Relaxed structures: CdHg4Zn3Te8

One point defect at a time was put into CdHg4Zn3Te8: Zn vacancy (site 1 of 2); Zn-on-Hg antisite (site 1 of 3); Hg interstitial. The perfect cell has 32 atoms. Its lattice was held, and the atoms relaxed.

A neutral Zn vacancy (site 1 of 2) in CdHg4Zn3Te8 (Cmm2), 32-atom cell, relaxed in r2SCAN:
{"group": "Imm2", "cell": {"a": 9.021, "b": 9.023, "c": 25.711}, "sites": [["Cd", "2a", 0, 0, 0.2455], ["Cd", "2a", 0, 0, 0.7457], ["Hg", "2a", 0, 0, 0.0095], ["Hg", "2a", 0, 0, 0.4989], ["Hg", "2b", 0, 0.5, 0.2453], ["Hg", "2b", 0, 0.5, 0.7428], ["Hg", "8e", 0.2375, 0.2467, 0.3801], ["Te", "4c", 0.2295, 0.5, 0.5634], ["Te", "4c", 0.2408, 0.5, 0.0653], ["Te", "4c", 0.2488, 0, 0.8124], ["Te", "4c", 0.2493, 0.5, 0.8114], ["Te", "4d", 0, 0.2466, 0.6777], ["Te", "4d", 0, 0.2483, 0.1784], ["Te", "4d", 0, 0.2588, 0.9438], ["Te", "4d", 0, 0.2764, 0.4482], ["Zn", "2b", 0, 0.5, 0.0042], ["Zn", "8e", 0.2487, 0.2441, 0.1204]]}

A neutral Zn vacancy (site 1 of 2) in CdHg4Zn3Te8 (Cmm2), 32-atom cell, relaxed in PBEsol:
{"group": "Imm2", "cell": {"a": 8.944, "b": 8.946, "c": 25.452}, "sites": [["Cd", "2a", 0, 0, 0.2456], ["Cd", "2a", 0, 0, 0.7456], ["Hg", "2a", 0, 0, 0.0094], ["Hg", "2a", 0, 0, 0.4991], ["Hg", "2b", 0, 0.5, 0.2445], ["Hg", "2b", 0, 0.5, 0.7442], ["Hg", "8e", 0.2368, 0.2482, 0.3804], ["Te", "4c", 0.2257, 0.5, 0.5617], ["Te", "4c", 0.2413, 0.5, 0.0653], ["Te", "4c", 0.2495, 0, 0.3121], ["Te", "4c", 0.2495, 0, 0.8122], ["Te", "4d", 0, 0.2474, 0.1779], ["Te", "4d", 0, 0.2477, 0.678], ["Te", "4d", 0, 0.2583, 0.9436], ["Te", "4d", 0, 0.2797, 0.4495], ["Zn", "2b", 0, 0.5, 0.0041], ["Zn", "8e", 0.2496, 0.2426, 0.12]]}

A neutral Zn-on-Hg antisite (site 1 of 3) in CdHg4Zn3Te8 (Cmm2), 32-atom cell, relaxed in r2SCAN:
32
Lattice="0 -9.0208 0 9.0226 0 0 -4.5113 -4.5104 12.8555" pbc="T T T"
Zn 0 -9.021 0.126
Zn 4.511 -9.021 0.14
Zn 0 -4.51 0.115
Hg 4.511 -4.51 0.117
Te 0 -6.766 1.602
Te 0 -2.255 1.602
Te 4.511 -6.866 1.708
Te 4.511 -2.154 1.708
Zn 2.225 -6.788 3.118
Zn 6.797 -6.788 3.118
Zn 2.225 -2.233 3.118
Zn 6.797 -2.233 3.118
Te 2.248 -4.51 4.54
Te 6.774 -4.51 4.54
Te 2.214 -9.021 4.605
Te 6.809 -9.021 4.605
Cd 4.511 -4.51 6.247
Hg 4.511 -9.021 6.283
Hg 0 -4.51 6.289
Cd 0 -9.021 6.382
Te 4.511 -11.301 7.981
Te 4.511 -6.741 7.981
Te 0 -11.298 8.051
Te 0 -6.743 8.051
Hg -2.284 -11.319 9.741
Hg 2.284 -11.319 9.741
Hg -2.284 -6.723 9.741
Hg 2.284 -6.723 9.741
Te -2.363 -9.021 11.407
Te 2.363 -9.021 11.407
Te -2.254 -4.51 11.527
Te 2.254 -4.51 11.527

A neutral Zn-on-Hg antisite (site 1 of 3) in CdHg4Zn3Te8 (Cmm2), 32-atom cell, relaxed in PBEsol:
32
Lattice="0 -8.9441 0 8.9461 0 0 -4.4731 -4.4721 12.7261" pbc="T T T"
Zn 0 -8.944 0.121
Zn 4.473 -8.944 0.133
Zn 0 -4.472 0.113
Hg 4.473 -4.472 0.119
Te 0 -6.709 1.585
Te 0 -2.236 1.585
Te 4.473 -6.807 1.692
Te 4.473 -2.138 1.692
Zn 2.206 -6.73 3.09
Zn 6.741 -6.73 3.09
Zn 2.206 -2.214 3.09
Zn 6.741 -2.214 3.09
Te 2.229 -4.472 4.5
Te 6.717 -4.472 4.5
Te 2.198 -8.944 4.563
Te 6.748 -8.944 4.563
Hg 4.473 -8.944 6.227
Hg 0 -4.472 6.229
Cd 4.473 -4.472 6.186
Cd 0 -8.944 6.315
Te 4.473 -11.205 7.901
Te 4.473 -6.683 7.901
Te 0 -11.201 7.968
Te 0 -6.687 7.968
Hg -2.263 -11.22 9.64
Hg 2.263 -11.22 9.64
Hg -2.263 -6.668 9.64
Hg 2.263 -6.668 9.64
Te -2.339 -8.944 11.289
Te 2.339 -8.944 11.289
Te -2.234 -4.472 11.405
Te 2.234 -4.472 11.405

A neutral Hg interstitial in CdHg4Zn3Te8 (Cmm2), 32-atom cell, spin-polarized, relaxed in r2SCAN:
33
Lattice="0 -9.0208 0 9.0226 0 0 -4.5113 -4.5104 12.8555" pbc="T T T"
Hg 0 -9.021 0.083
Zn 0 -4.51 0.125
Hg 4.511 -4.51 0.114
Zn 4.511 -9.021 0.41
Te 0 -6.651 1.666
Te 0 -2.37 1.666
Te 4.511 -6.803 1.799
Te 4.511 -2.218 1.799
Zn 2.212 -6.721 3.149
Zn 6.81 -6.721 3.149
Zn 2.212 -2.3 3.149
Zn 6.81 -2.3 3.149
Te 2.137 -9.021 4.494
Te 6.885 -9.021 4.494
Te 2.285 -4.51 4.627
Te 6.737 -4.51 4.627
Hg 4.511 -9.021 5.958
Cd 0 -9.021 6.347
Hg 0 -4.51 6.258
Cd 4.511 -4.51 6.391
Te 4.511 -11.104 7.878
Te 4.511 -6.937 7.878
Te 0 -11.293 7.997
Te 0 -6.749 7.997
Hg -2.226 -11.258 9.718
Hg 2.226 -11.258 9.718
Hg -2.226 -6.783 9.718
Hg 2.226 -6.783 9.718
Hg 4.511 -4.51 9.741
Te -2.37 -9.021 11.426
Te 2.37 -9.021 11.426
Te -1.982 -4.51 11.548
Te 1.982 -4.51 11.548

A neutral Hg interstitial in CdHg4Zn3Te8 (Cmm2), 32-atom cell, spin-polarized, relaxed in PBEsol:
33
Lattice="0 -8.9441 0 8.9461 0 0 -4.4731 -4.4721 12.7261" pbc="T T T"
Hg 0 -8.944 0.061
Zn 0 -4.472 0.113
Hg 4.473 -4.472 0.099
Zn 4.473 -8.944 0.424
Te 0 -6.601 1.64
Te 0 -2.343 1.64
Te 4.473 -6.734 1.784
Te 4.473 -2.21 1.784
Zn 2.189 -6.659 3.119
Zn 6.757 -6.659 3.119
Zn 2.189 -2.285 3.119
Zn 6.757 -2.285 3.119
Te 2.116 -8.944 4.449
Te 6.83 -8.944 4.449
Te 2.264 -4.472 4.593
Te 6.682 -4.472 4.593
Hg 4.473 -8.944 5.894
Hg 0 -4.472 6.216
Cd 0 -8.944 6.286
Cd 4.473 -4.472 6.335
Te 4.473 -11.009 7.806
Te 4.473 -6.88 7.806
Te 0 -11.193 7.923
Te 0 -6.695 7.923
Hg -2.219 -11.175 9.617
Hg 2.219 -11.175 9.617
Hg -2.219 -6.713 9.617
Hg 2.219 -6.713 9.617
Hg 4.473 -4.472 9.648
Te -2.348 -8.944 11.298
Te 2.348 -8.944 11.298
Te -1.959 -4.472 11.423
Te 1.959 -4.472 11.423
